Relaxed structures: ScHfRhZn

In ScHfRhZn, one Zn atom in 8 was replaced by Li, Al or In. All runs used one cell of 32 atoms, in which the atoms and the lattice relaxed.

ScHfRhZn (P4mm), relaxed in HSE06:
{"group": "P4mm", "cell": {"a": 3.239, "c": 6.732}, "sites": [["Hf", "1a", 0, 0, 0.5118], ["Rh", "1b", 0.5, 0.5, 0.7467], ["Sc", "1a", 0, 0, 0.9977], ["Zn", "1b", 0.5, 0.5, 0.2567]]}

Li substituting for Zn in ScHfRhZn (P4mm), 1 in 8, relaxed in r2SCAN:
{"group": "I4mm", "cell": {"a": 9.227, "c": 13.229}, "sites": [["Hf", "8d", 0, 0.249, 0.2433], ["Hf", "8d", 0, 0.2497, 0.7444], ["Li", "2a", 0, 0, 0.3759], ["Rh", "2a", 0, 0, 0.1242], ["Rh", "2a", 0, 0, 0.6246], ["Rh", "4b", 0, 0.5, 0.134], ["Rh", "8c", 0.2495, 0.2495, 0.6277], ["Sc", "8d", 0, 0.2502, 0.9992], ["Sc", "8d", 0, 0.2521, 0.5011], ["Zn", "2a", 0, 0, 0.8725], ["Zn", "4b", 0, 0.5, 0.3682], ["Zn", "8c", 0.245, 0.245, 0.371]]}

Li substituting for Zn in ScHfRhZn (P4mm), 1 in 8, relaxed in PBEsol:
{"group": "I4mm", "cell": {"a": 9.157, "c": 13.096}, "sites": [["Hf", "8d", 0, 0.2495, 0.2436], ["Hf", "8d", 0, 0.2503, 0.7446], ["Li", "2a", 0, 0, 0.3749], ["Rh", "2a", 0, 0, 0.1272], ["Rh", "2a", 0, 0, 0.6269], ["Rh", "4b", 0, 0.5, 0.1273], ["Rh", "8c", 0.2497, 0.2497, 0.6265], ["Sc", "8d", 0, 0.2497, 0.9996], ["Sc", "8d", 0, 0.2513, 0.5012], ["Zn", "2a", 0, 0, 0.8714], ["Zn", "4b", 0, 0.5, 0.3715], ["Zn", "8c", 0.2456, 0.2456, 0.372]]}

Li substituting for Zn in ScHfRhZn (P4mm), 1 in 8, relaxed in HSE06 (doubtful: the cells may differ in a second way, such as a distortion that only some of them made, so their differences needn't come from the stated change):
{"group": "I4mm", "cell": {"a": 9.212, "c": 13.384}, "sites": [["Hf", "8d", 0, 0.2486, 0.2431], ["Hf", "8d", 0, 0.2497, 0.7433], ["Li", "2a", 0, 0, 0.3772], ["Rh", "2a", 0, 0, 0.119], ["Rh", "2a", 0, 0, 0.62], ["Rh", "4b", 0, 0.5, 0.1396], ["Rh", "8c", 0.2496, 0.2496, 0.6274], ["Sc", "8d", 0, 0.2508, 0.0002], ["Sc", "8d", 0, 0.2511, 0.5011], ["Zn", "2a", 0, 0, 0.8751], ["Zn", "4b", 0, 0.5, 0.3665], ["Zn", "8c", 0.2457, 0.2457, 0.3711]]}

Al substituting for Zn in ScHfRhZn (P4mm), 1 in 8, relaxed in r2SCAN:
{"group": "I4mm", "cell": {"a": 9.244, "c": 13.205}, "sites": [["Al", "2a", 0, 0, 0.3771], ["Hf", "8d", 0, 0.2474, 0.7445], ["Hf", "8d", 0, 0.2498, 0.2429], ["Rh", "2a", 0, 0, 0.1188], ["Rh", "2a", 0, 0, 0.6112], ["Rh", "4b", 0, 0.5, 0.1386], ["Rh", "8c", 0.2499, 0.2499, 0.1286], ["Sc", "8d", 0, 0.251, 0.9997], ["Sc", "8d", 0, 0.2555, 0.5018], ["Zn", "2a", 0, 0, 0.8773], ["Zn", "4b", 0, 0.5, 0.3658], ["Zn", "8c", 0.2491, 0.2491, 0.3712]]}

Al substituting for Zn in ScHfRhZn (P4mm), 1 in 8, relaxed in PBEsol:
{"group": "I4mm", "cell": {"a": 9.177, "c": 13.068}, "sites": [["Al", "2a", 0, 0, 0.3732], ["Hf", "8d", 0, 0.2487, 0.7447], ["Hf", "8d", 0, 0.2518, 0.243], ["Rh", "2a", 0, 0, 0.1281], ["Rh", "2a", 0, 0, 0.6207], ["Rh", "4b", 0, 0.5, 0.1284], ["Rh", "8c", 0.2499, 0.2499, 0.6266], ["Sc", "8d", 0, 0.2496, 0.9999], ["Sc", "8d", 0, 0.2536, 0.502], ["Zn", "2a", 0, 0, 0.8732], ["Zn", "4b", 0, 0.5, 0.371], ["Zn", "8c", 0.249, 0.249, 0.3723]]}

Al substituting for Zn in ScHfRhZn (P4mm), 1 in 8, relaxed in HSE06 (doubtful: the cells may differ in a second way, such as a distortion that only some of them made, so their differences needn't come from the stated change):
{"group": "I4mm", "cell": {"a": 9.228, "c": 13.388}, "sites": [["Al", "2a", 0, 0, 0.3803], ["Hf", "8d", 0, 0.2473, 0.7434], ["Hf", "8d", 0, 0.2487, 0.2425], ["Rh", "2a", 0, 0, 0.1116], ["Rh", "2a", 0, 0, 0.602], ["Rh", "4b", 0, 0.5, 0.1448], ["Rh", "8c", 0.2496, 0.2496, 0.1286], ["Sc", "8d", 0, 0.2517, 0.0009], ["Sc", "8d", 0, 0.2554, 0.5024], ["Zn", "2a", 0, 0, 0.8807], ["Zn", "4b", 0, 0.5, 0.3639], ["Zn", "8c", 0.2499, 0.2499, 0.3712]]}

In substituting for Zn in ScHfRhZn (P4mm), 1 in 8, relaxed in r2SCAN:
{"group": "I4mm", "cell": {"a": 9.258, "c": 13.335}, "sites": [["Hf", "8d", 0, 0.2462, 0.7452], ["Hf", "8d", 0, 0.2512, 0.2395], ["In", "2a", 0, 0, 0.3824], ["Rh", "2a", 0, 0, 0.1109], ["Rh", "2a", 0, 0, 0.6141], ["Rh", "4b", 0, 0.5, 0.1419], ["Rh", "8c", 0.2496, 0.2496, 0.6294], ["Sc", "8d", 0, 0.25, 0.9984], ["Sc", "8d", 0, 0.2611, 0.5048], ["Zn", "2a", 0, 0, 0.8788], ["Zn", "4b", 0, 0.5, 0.3638], ["Zn", "8c", 0.2489, 0.2489, 0.3703]]}

In substituting for Zn in ScHfRhZn (P4mm), 1 in 8, relaxed in PBEsol:
{"group": "I4mm", "cell": {"a": 9.19, "c": 13.187}, "sites": [["Hf", "8d", 0, 0.2469, 0.7454], ["Hf", "8d", 0, 0.2522, 0.2399], ["In", "2a", 0, 0, 0.3806], ["Rh", "2a", 0, 0, 0.1181], ["Rh", "2a", 0, 0, 0.62], ["Rh", "4b", 0, 0.5, 0.1337], ["Rh", "8c", 0.2497, 0.2497, 0.6273], ["Sc", "8d", 0, 0.2497, 0.9988], ["Sc", "8d", 0, 0.2598, 0.5049], ["Zn", "2a", 0, 0, 0.8766], ["Zn", "4b", 0, 0.5, 0.3668], ["Zn", "8c", 0.2487, 0.2487, 0.3716]]}

In substituting for Zn in ScHfRhZn (P4mm), 1 in 8, relaxed in HSE06 (doubtful: the cells may differ in a second way, such as a distortion that only some of them made, so their differences needn't come from the stated change):
{"group": "I4mm", "cell": {"a": 9.246, "c": 13.499}, "sites": [["Hf", "8d", 0, 0.2461, 0.7444], ["Hf", "8d", 0, 0.2505, 0.2387], ["In", "2a", 0, 0, 0.3832], ["Rh", "2a", 0, 0, 0.1052], ["Rh", "2a", 0, 0, 0.6085], ["Rh", "4b", 0, 0.5, 0.1461], ["Rh", "8c", 0.2497, 0.2497, 0.6289], ["Sc", "8d", 0, 0.2503, 0.9994], ["Sc", "8d", 0, 0.2603, 0.506], ["Zn", "2a", 0, 0, 0.8815], ["Zn", "4b", 0, 0.5, 0.363], ["Zn", "8c", 0.2494, 0.2494, 0.3705]]}
